Relaxed structures: Zn3S2Te

In Zn3S2Te, one Te atom in 4 was replaced by Se, Sb or I. All runs used one cell of 24 atoms, in which the atoms and the lattice relaxed.

Zn3S2Te (P3m1), relaxed in r2SCAN+D4 (our DFT code):
{"group": "P3m1", "cell": {"a": 3.971, "c": 9.733}, "sites": [["S", "1b", "1/3", "2/3", 0.9058], ["S", "1c", "2/3", "1/3", 0.5961], ["Te", "1a", 0, 0, 0.2462], ["Zn", "1a", 0, 0, 0.9766], ["Zn", "1b", "1/3", "2/3", 0.6661], ["Zn", "1c", "2/3", "1/3", 0.3591]]}

Zn3S2Te (P3m1), relaxed in WC (SIESTA):
{"group": "P3m1", "cell": {"a": 3.986, "c": 9.797}, "sites": [["S", "1b", "1/3", "2/3", 0.4023], ["S", "1c", "2/3", "1/3", 0.0945], ["Te", "1a", 0, 0, 0.7549], ["Zn", "1a", 0, 0, 0.0259], ["Zn", "1b", "1/3", "2/3", 0.6386], ["Zn", "1c", "2/3", "1/3", 0.3338]]}

Se substituting for Te in Zn3S2Te (P3m1), 1 in 4, relaxed in r2SCAN (our DFT code):
{"group": "P3m1", "cell": {"a": 7.92, "c": 9.702}, "sites": [["S", "1b", "1/3", "2/3", 0.6], ["S", "1c", "2/3", "1/3", 0.9023], ["S", "3d", 0.1651, 0.3302, 0.9092], ["S", "3d", 0.3306, 0.1653, 0.5921], ["Se", "1a", 0, 0, 0.2481], ["Te", "3d", 0.0001, 0.5, 0.2467], ["Zn", "1a", 0, 0, 0.9904], ["Zn", "1b", "1/3", "2/3", 0.362], ["Zn", "1c", "2/3", "1/3", 0.6606], ["Zn", "3d", 0.1653, 0.3307, 0.6682], ["Zn", "3d", 0.3192, 0.1596, 0.3527], ["Zn", "3d", 0.5, 0, 0.9767]]}

Se substituting for Te in Zn3S2Te (P3m1), 1 in 4, relaxed in PBEsol (our DFT code):
{"group": "P3m1", "cell": {"a": 7.864, "c": 9.643}, "sites": [["S", "1b", "1/3", "2/3", 0.6005], ["S", "1c", "2/3", "1/3", 0.9024], ["S", "3d", 0.1651, 0.3301, 0.9093], ["S", "3d", 0.3307, 0.1653, 0.5923], ["Se", "1a", 0, 0, 0.2476], ["Te", "3d", 0.0001, 0.5, 0.2462], ["Zn", "1a", 0, 0, 0.9901], ["Zn", "1b", "1/3", "2/3", 0.3626], ["Zn", "1c", "2/3", "1/3", 0.6604], ["Zn", "3d", 0.1653, 0.3307, 0.6681], ["Zn", "3d", 0.3192, 0.1596, 0.3531], ["Zn", "3d", 0.5, 0, 0.9764]]}

Se substituting for Te in Zn3S2Te (P3m1), 1 in 4, relaxed in r2SCAN+D4 (our DFT code):
{"group": "P3m1", "cell": {"a": 7.887, "c": 9.664}, "sites": [["S", "1b", "1/3", "2/3", 0.6004], ["S", "1c", "2/3", "1/3", 0.9022], ["S", "3d", 0.165, 0.3301, 0.9093], ["S", "3d", 0.3306, 0.1653, 0.5922], ["Se", "1a", 0, 0, 0.2478], ["Te", "3d", 0.0001, 0.5001, 0.2465], ["Zn", "1a", 0, 0, 0.9903], ["Zn", "1b", "1/3", "2/3", 0.3623], ["Zn", "1c", "2/3", "1/3", 0.6603], ["Zn", "3d", 0.1653, 0.3306, 0.6682], ["Zn", "3d", 0.3192, 0.1596, 0.3529], ["Zn", "3d", 0.5, 0.0001, 0.9765]]}

Se substituting for Te in Zn3S2Te (P3m1), 1 in 4, relaxed in WC (SIESTA):
{"group": "P3m1", "cell": {"a": 7.918, "c": 9.731}, "sites": [["S", "1b", "1/3", "2/3", 0.6021], ["S", "1c", "2/3", "1/3", 0.9014], ["S", "3d", 0.1651, 0.3301, 0.909], ["S", "3d", 0.3305, 0.1652, 0.5934], ["Se", "1a", 0, 0, 0.2459], ["Te", "3d", 0.5001, 0.0002, 0.2457], ["Zn", "1a", 0, 0, 0.9881], ["Zn", "1b", "1/3", "2/3", 0.3647], ["Zn", "1c", "2/3", "1/3", 0.6595], ["Zn", "3d", 0.1653, 0.3306, 0.6683], ["Zn", "3d", 0.318, 0.159, 0.3551], ["Zn", "3d", 0.5001, 0.0002, 0.9745]]}

Sb substituting for Te in Zn3S2Te (P3m1), 1 in 4, spin-polarized, relaxed in r2SCAN (our DFT code):
{"group": "P3m1", "cell": {"a": 7.905, "c": 9.885}, "sites": [["S", "1b", "1/3", "2/3", 0.5919], ["S", "1c", "2/3", "1/3", 0.9065], ["S", "3d", 0.1673, 0.3346, 0.903], ["S", "3d", 0.3347, 0.1673, 0.597], ["Sb", "1a", 0, 0, 0.2411], ["Te", "3d", 0.5013, 0.0026, 0.2451], ["Zn", "1a", 0, 0, 0.9803], ["Zn", "1b", "1/3", "2/3", 0.3578], ["Zn", "1c", "2/3", "1/3", 0.6696], ["Zn", "3d", 0.0018, 0.5009, 0.9754], ["Zn", "3d", 0.1673, 0.3345, 0.6667], ["Zn", "3d", 0.3259, 0.1629, 0.3637]]}

Sb substituting for Te in Zn3S2Te (P3m1), 1 in 4, spin-polarized, relaxed in PBEsol (our DFT code):
{"group": "P3m1", "cell": {"a": 7.843, "c": 9.83}, "sites": [["S", "1b", "1/3", "2/3", 0.5916], ["S", "1c", "2/3", "1/3", 0.9067], ["S", "3d", 0.1673, 0.3345, 0.903], ["S", "3d", 0.3346, 0.1673, 0.5974], ["Sb", "1a", 0, 0, 0.2399], ["Te", "3d", 0.5017, 0.0034, 0.2446], ["Zn", "1a", 0, 0, 0.9791], ["Zn", "1b", "1/3", "2/3", 0.3576], ["Zn", "1c", "2/3", "1/3", 0.6698], ["Zn", "3d", 0.0017, 0.5008, 0.9756], ["Zn", "3d", 0.1674, 0.3348, 0.6667], ["Zn", "3d", 0.3252, 0.1626, 0.3644]]}

Sb substituting for Te in Zn3S2Te (P3m1), 1 in 4, spin-polarized, relaxed in r2SCAN+D4 (our DFT code):
{"group": "P3m1", "cell": {"a": 7.87, "c": 9.849}, "sites": [["S", "1b", "1/3", "2/3", 0.592], ["S", "1c", "2/3", "1/3", 0.9066], ["S", "3d", 0.1673, 0.3345, 0.903], ["S", "3d", 0.3347, 0.1673, 0.5972], ["Sb", "1a", 0, 0, 0.2407], ["Te", "3d", 0.5014, 0.0028, 0.2449], ["Zn", "1a", 0, 0, 0.9798], ["Zn", "1b", "1/3", "2/3", 0.358], ["Zn", "1c", "2/3", "1/3", 0.6696], ["Zn", "3d", 0.0017, 0.5009, 0.9754], ["Zn", "3d", 0.1673, 0.3345, 0.6667], ["Zn", "3d", 0.3257, 0.1629, 0.364]]}

Sb substituting for Te in Zn3S2Te (P3m1), 1 in 4, spin-polarized, relaxed in WC (SIESTA):
{"group": "P3m1", "cell": {"a": 7.892, "c": 9.925}, "sites": [["S", "1b", "1/3", "2/3", 0.5928], ["S", "1c", "2/3", "1/3", 0.9063], ["S", "3d", 0.1671, 0.3343, 0.9024], ["S", "3d", 0.3346, 0.1673, 0.5989], ["Sb", "1a", 0, 0, 0.2383], ["Te", "3d", 0.5019, 0.0037, 0.2437], ["Zn", "1a", 0, 0, 0.977], ["Zn", "1b", "1/3", "2/3", 0.3596], ["Zn", "1c", "2/3", "1/3", 0.6701], ["Zn", "3d", 0.0019, 0.5009, 0.9735], ["Zn", "3d", 0.1674, 0.3348, 0.6667], ["Zn", "3d", 0.3239, 0.162, 0.3667]]}

I substituting for Te in Zn3S2Te (P3m1), 1 in 4, relaxed in r2SCAN (our DFT code):
{"group": "P3m1", "cell": {"a": 8.034, "c": 9.865}, "sites": [["I", "1a", 0, 0, 0.2487], ["S", "1b", "1/3", "2/3", 0.5979], ["S", "1c", "2/3", "1/3", 0.9068], ["S", "3d", 0.1676, 0.3352, 0.9064], ["S", "3d", 0.3324, 0.1662, 0.599], ["Te", "3d", 0.0035, 0.5017, 0.246], ["Zn", "1a", 0, 0, 0.9414], ["Zn", "1b", "1/3", "2/3", 0.3648], ["Zn", "1c", "2/3", "1/3", 0.6684], ["Zn", "3d", 0.1678, 0.3356, 0.6665], ["Zn", "3d", 0.3553, 0.1777, 0.3677], ["Zn", "3d", 0.5009, 0.0018, 0.9717]]}

I substituting for Te in Zn3S2Te (P3m1), 1 in 4, relaxed in PBEsol (our DFT code):
{"group": "P3m1", "cell": {"a": 7.971, "c": 9.796}, "sites": [["I", "1a", 0, 0, 0.2474], ["S", "1b", "1/3", "2/3", 0.5989], ["S", "1c", "2/3", "1/3", 0.9063], ["S", "3d", 0.1676, 0.3351, 0.9069], ["S", "3d", 0.3322, 0.1661, 0.5992], ["Te", "3d", 0.0041, 0.5021, 0.2449], ["Zn", "1a", 0, 0, 0.9465], ["Zn", "1b", "1/3", "2/3", 0.3657], ["Zn", "1c", "2/3", "1/3", 0.6673], ["Zn", "3d", 0.1676, 0.3351, 0.6666], ["Zn", "3d", 0.3545, 0.1773, 0.3672], ["Zn", "3d", 0.501, 0.002, 0.9712]]}

I substituting for Te in Zn3S2Te (P3m1), 1 in 4, relaxed in r2SCAN+D4 (our DFT code):
{"group": "P3m1", "cell": {"a": 7.998, "c": 9.813}, "sites": [["I", "1a", 0, 0, 0.2479], ["S", "1b", "1/3", "2/3", 0.5986], ["S", "1c", "2/3", "1/3", 0.9064], ["S", "3d", 0.1677, 0.3353, 0.9069], ["S", "3d", 0.3321, 0.166, 0.5993], ["Te", "3d", 0.0037, 0.5019, 0.2454], ["Zn", "1a", 0, 0, 0.9421], ["Zn", "1b", "1/3", "2/3", 0.3651], ["Zn", "1c", "2/3", "1/3", 0.6673], ["Zn", "3d", 0.1675, 0.3351, 0.6668], ["Zn", "3d", 0.3555, 0.1778, 0.3675], ["Zn", "3d", 0.5009, 0.0018, 0.9715]]}

I substituting for Te in Zn3S2Te (P3m1), 1 in 4, relaxed in MS-B86bl (VASP):
{"group": "P3m1", "cell": {"a": 8.081, "c": 9.957}, "sites": [["I", "1a", 0, 0, 0.2512], ["S", "1b", "1/3", "2/3", 0.5926], ["S", "1c", "2/3", "1/3", 0.904], ["S", "3d", 0.1685, 0.3371, 0.9073], ["S", "3d", 0.3313, 0.1657, 0.6], ["Te", "3d", 0.0001, 0.5001, 0.2468], ["Zn", "1a", 0, 0, 0.9286], ["Zn", "1b", "1/3", "2/3", 0.3566], ["Zn", "1c", "2/3", "1/3", 0.6629], ["Zn", "3d", 0.1697, 0.3393, 0.669], ["Zn", "3d", 0.3532, 0.1766, 0.3698], ["Zn", "3d", 0.502, 0.004, 0.9751]]}

I substituting for Te in Zn3S2Te (P3m1), 1 in 4, relaxed in WC (SIESTA):
{"group": "P3m1", "cell": {"a": 8.034, "c": 9.872}, "sites": [["I", "1a", 0, 0, 0.247], ["S", "1b", "1/3", "2/3", 0.6011], ["S", "1c", "2/3", "1/3", 0.9055], ["S", "3d", 0.1675, 0.3349, 0.907], ["S", "3d", 0.332, 0.166, 0.6004], ["Te", "3d", 0.0048, 0.5024, 0.2434], ["Zn", "1a", 0, 0, 0.9499], ["Zn", "1b", "1/3", "2/3", 0.3681], ["Zn", "1c", "2/3", "1/3", 0.6666], ["Zn", "3d", 0.1675, 0.335, 0.6667], ["Zn", "3d", 0.3555, 0.1777, 0.3685], ["Zn", "3d", 0.5011, 0.0021, 0.9679]]}
